Relaxed structures: NiCu5Al4

The amount of Si in NiCu5Al4 was varied, by putting it in place of one Al atom (site 1 of 4) in cells of 70, 40 and 10 atoms. In each cell the atoms and the lattice relaxed.

NiCu5Al4 (P3m1), relaxed in WC (Quantum ESPRESSO):
{"group": "P3m1", "cell": {"a": 2.656, "c": 21.165}, "sites": [["Al", "1a", 0, 0, 0.1302], ["Al", "1a", 0, 0, 0.3659], ["Al", "1a", 0, 0, 0.5639], ["Al", "1c", "2/3", "1/3", 0.2478], ["Cu", "1a", 0, 0, 0.9378], ["Cu", "1c", "2/3", "1/3", 0.0325], ["Cu", "1c", "2/3", "1/3", 0.4662], ["Cu", "1c", "2/3", "1/3", 0.6595], ["Cu", "1c", "2/3", "1/3", 0.8439], ["Ni", "1a", 0, 0, 0.7522]]}

NiCu5Al4 (P3m1), relaxed in OFR2 (VASP):
{"group": "P3m1", "cell": {"a": 2.651, "c": 21.077}, "sites": [["Al", "1a", 0, 0, 0.1317], ["Al", "1a", 0, 0, 0.3645], ["Al", "1a", 0, 0, 0.563], ["Al", "1c", "2/3", "1/3", 0.248], ["Cu", "1a", 0, 0, 0.9386], ["Cu", "1c", "2/3", "1/3", 0.0338], ["Cu", "1c", "2/3", "1/3", 0.4648], ["Cu", "1c", "2/3", "1/3", 0.6591], ["Cu", "1c", "2/3", "1/3", 0.8443], ["Ni", "1a", 0, 0, 0.7521]]}

NiCu5Al4 (P3m1), relaxed in HSE06 (our DFT code):
{"group": "P3m1", "cell": {"a": 2.692, "c": 21.335}, "sites": [["Al", "1a", 0, 0, 0.1319], ["Al", "1a", 0, 0, 0.365], ["Al", "1a", 0, 0, 0.5632], ["Al", "1c", "2/3", "1/3", 0.2479], ["Cu", "1a", 0, 0, 0.9386], ["Cu", "1c", "2/3", "1/3", 0.0342], ["Cu", "1c", "2/3", "1/3", 0.4653], ["Cu", "1c", "2/3", "1/3", 0.6589], ["Cu", "1c", "2/3", "1/3", 0.8434], ["Ni", "1a", 0, 0, 0.7516]]}

Si substituting for Al (site 1 of 4) in NiCu5Al4 (P3m1), 3.57% Si, relaxed in PBEsol (our DFT code):
{"group": "P3", "cell": {"a": 7.024, "c": 21.132}, "sites": [["Al", "1a", 0, 0, 0.3664], ["Al", "1a", 0, 0, 0.5637], ["Al", "1b", "1/3", "2/3", 0.2484], ["Al", "3d", 0.0478, 0.2377, 0.2478], ["Al", "3d", 0.1416, 0.7148, 0.1307], ["Al", "3d", 0.143, 0.7144, 0.5638], ["Al", "3d", 0.1432, 0.7151, 0.3658], ["Al", "3d", 0.4258, 0.1429, 0.1304], ["Al", "3d", 0.4285, 0.1435, 0.3655], ["Al", "3d", 0.4286, 0.1429, 0.5637], ["Al", "3d", 0.476, 0.3804, 0.2479], ["Cu", "1a", 0, 0, 0.9375], ["Cu", "1b", "1/3", "2/3", 0.0332], ["Cu", "1b", "1/3", "2/3", 0.4658], ["Cu", "1b", "1/3", "2/3", 0.6594], ["Cu", "1b", "1/3", "2/3", 0.8443], ["Cu", "3d", 0.0472, 0.2381, 0.4659], ["Cu", "3d", 0.0474, 0.2379, 0.6595], ["Cu", "3d", 0.0479, 0.2386, 0.844], ["Cu", "3d", 0.0482, 0.2365, 0.0328], ["Cu", "3d", 0.143, 0.7146, 0.9382], ["Cu", "3d", 0.4277, 0.1435, 0.9382], ["Cu", "3d", 0.4763, 0.3813, 0.6594], ["Cu", "3d", 0.4764, 0.3815, 0.4657], ["Cu", "3d", 0.4766, 0.3816, 0.8442], ["Cu", "3d", 0.4791, 0.3843, 0.0329], ["Ni", "1a", 0, 0, 0.7523], ["Ni", "3d", 0.1428, 0.7141, 0.7522], ["Ni", "3d", 0.4287, 0.1433, 0.7522], ["Si", "1a", 0, 0, 0.1265]]}

Si substituting for Al (site 1 of 4) in NiCu5Al4 (P3m1), 6.25% Si, spin-polarized, relaxed in PBEsol (our DFT code):
{"group": "P3m1", "cell": {"a": 5.303, "c": 21.121}, "sites": [["Al", "1a", 0, 0, 0.3648], ["Al", "1a", 0, 0, 0.5636], ["Al", "1b", "1/3", "2/3", 0.2473], ["Al", "3d", 0, 0.5, 0.5635], ["Al", "3d", 0.0005, 0.5003, 0.1315], ["Al", "3d", 0.0006, 0.5003, 0.3649], ["Al", "3d", 0.3324, 0.1662, 0.2472], ["Cu", "1a", 0, 0, 0.9383], ["Cu", "1b", "1/3", "2/3", 0.0334], ["Cu", "1b", "1/3", "2/3", 0.4652], ["Cu", "1b", "1/3", "2/3", 0.6593], ["Cu", "1b", "1/3", "2/3", 0.8444], ["Cu", "3d", 0.3323, 0.1661, 0.0337], ["Cu", "3d", 0.333, 0.1665, 0.4654], ["Cu", "3d", 0.3334, 0.1667, 0.6594], ["Cu", "3d", 0.3338, 0.1669, 0.8444], ["Cu", "3d", 0.5001, 0.0002, 0.9387], ["Ni", "1a", 0, 0, 0.7525], ["Ni", "3d", 0.0002, 0.5001, 0.7523], ["Si", "1a", 0, 0, 0.1279]]}

Si substituting for Al (site 1 of 4) in NiCu5Al4 (P3m1), 25% Si, spin-polarized, relaxed in PBEsol (our DFT code):
10
Lattice="2.6486 0 0 -1.3243 2.2937 0 0 0 20.9199" pbc="T T T"
Cu 1.324 0.765 0.78
Si 0 0 2.75
Al 1.324 0.765 5.106
Al 0 0 7.578
Cu 1.324 0.765 9.689
Al 0 0 11.764
Cu 1.324 0.765 13.789
Ni 0 0 15.753
Cu 1.324 0.765 17.701
Cu 0 0 19.689

Si substituting for Al (site 1 of 4) in NiCu5Al4 (P3m1), 25% Si, spin-polarized, relaxed in WC (Quantum ESPRESSO):
10
Lattice="2.6484 0 0 -1.3242 2.2936 0 0 0 20.9533" pbc="T T T"
Cu 1.324 0.765 0.772
Si 0 0 2.751
Al 1.324 0.765 5.125
Al 0 0 7.599
Cu 1.324 0.765 9.712
Al 0 0 11.786
Cu 1.324 0.765 13.811
Ni 0 0 15.775
Cu 1.324 0.765 17.723
Cu 0 0 19.714

Si substituting for Al (site 1 of 4) in NiCu5Al4 (P3m1), 25% Si, spin-polarized, relaxed in HSE06 (our DFT code) (doubtful):
10
Lattice="2.6766 0 0 -1.3383 2.318 0 0 0 21.4645" pbc="T T T"
Cu 1.338 0.773 0.853
Si 0 0 2.872
Al 1.338 0.773 5.226
Al 0 0 7.75
Cu 1.338 0.773 9.912
Al 0 0 12.018
Cu 1.338 0.773 14.081
Ni 0 0 16.165
Cu 1.338 0.773 18.199
Cu 0 0 20.246
